Relaxed structures: CsPbBr3

In CsPbBr3, a fraction x of the Br atoms was replaced by Cl. Every composition used one cell of 5 atoms with 3 of these sites, and the atoms and the lattice relaxed.

CsPbBr3 (Pm-3m), unstable to distortion according to a learned potential, relaxed in LDA (VASP):
{"group": "Pm-3m", "cell": {"a": 5.786}, "sites": [["Br", "3c", 0, 0.5, 0.5], ["Cs", "1a", 0, 0, 0], ["Pb", "1b", 0.5, 0.5, 0.5]]}

CsPbBr2Cl (P4/mmm), unstable to distortion according to a learned potential, relaxed in LDA (VASP):
{"group": "P4/mmm", "cell": {"a": 5.799, "c": 5.515}, "sites": [["Br", "2e", 0, 0.5, 0.5], ["Cl", "1c", 0.5, 0.5, 0], ["Cs", "1a", 0, 0, 0], ["Pb", "1d", 0.5, 0.5, 0.5]]}

CsPbBrCl2 (P4/mmm), unstable to distortion according to a learned potential, relaxed in LDA (VASP):
{"group": "P4/mmm", "cell": {"a": 5.528, "c": 5.803}, "sites": [["Br", "1c", 0.5, 0.5, 0], ["Cl", "2e", 0, 0.5, 0.5], ["Cs", "1a", 0, 0, 0], ["Pb", "1d", 0.5, 0.5, 0.5]]}

CsPbCl3 (Pm-3m), unstable to distortion according to a learned potential, relaxed in LDA (VASP):
{"group": "Pm-3m", "cell": {"a": 5.532}, "sites": [["Cl", "3c", 0, 0.5, 0.5], ["Cs", "1a", 0, 0, 0], ["Pb", "1b", 0.5, 0.5, 0.5]]}
